C2H4Sb4 (Cc)

This crystal was modelled from C2H4N4 (Cc) by replacing N by P, then replacing P by Sb.

HSE06+D3: hybrid DFT (VASP), gave the structure
r2SCAN+D3(BJ): meta-GGA DFT (our DFT code), relaxed for itself

Computing times, on virtual CPUs of a shared AMD EPYC server
Method | k-points | One run
HSE06+D3 (VASP) | 3×3×2 | not given
r2SCAN+D3(BJ) (our DFT code) | 4×4×3 | 1.8 min on 1 CPU
r2SCAN+rVV10 (VASP) | 4×4×3 | not given
MS-B86bl (VASP) | 4×4×3 | not given
DD-r2SCANH (our DFT code) | 2×2×1 | 56 s on 1 CPU
One run is the wall time to compute the 20-atom cell from scratch, at fixed geometry with those k-points, plus any analysis of its bands, orbitals and charges, which differs between methods. One run of DD-r2SCANH (our DFT code) leaves out the run for its permittivity. Semilocal runs correct the energies, forces and stresses of HSE06+D3 (VASP) for a coarse k-mesh, and a single run's time leaves them out.

An atom moved by 1.9 Å as the cell relaxed, so its bonds may not be those that it was built with. Spin-orbit coupling is left out of the properties listed below, though the crystal holds Sb. The formation energy's elemental references include diamond-cubic C. HSE06+D3 (VASP): In tests on layered crystals, this functional mostly had a layer's own lattice within 1%, but put the layers 2 to 3% too far apart. The HSE06+D3 k-mesh is coarse, which can put its gap about 0.05 eV off.

Monoclinic, Cc (No. 9), with a = 6.881 Å, b = 16.188 Å, c = 7.436 Å, β = 101.0°
H 4a (0.192, 0.7437, 0.013), 4a (0.464, 0.2277, 0.864), 4a (0.477, 0.2259, 0.103), 4a (0.249, 0.0695, 0.736)
C 4a (0.093, 0.3860, 0.494), 4a (0.055, 0.2925, 0.494)
Sb 4a (0.309, 0.0522, 0.970), 4a (0.460, 0.1100, 0.458), 4a (0.262, 0.4082, 0.276), 4a (0.277, 0.5844, 0.265)

Property | Method and value
Band gap (eV) | HSE06+D3 gives 1.35, r2SCAN+D3(BJ) gives 1.08
Formation energy (eV/atom) | r2SCAN+D3(BJ) gives 0.174
Volume per atom (Å³) | HSE06+D3 gives 20.33, r2SCAN+D3(BJ) gives 19.95
Harmonic-mean electron mass (m_e) | HSE06+D3 gives 0.455, r2SCAN+D3(BJ) gives 0.512

In HSE06+D3 the gap is indirect; the valence edge is mainly Sb p. The hybrid DD-r2SCANH in our DFT code disagrees on the band gap, giving 1.76 eV. The machine-learned potential MACE-MPA-0+D3(BJ) has no result, as it relaxes the crystal to another structure.

At 0 K, rVV10 in our DFT code finds it unstable against strain. In r2SCAN+D3(BJ) it is unstable against its elements.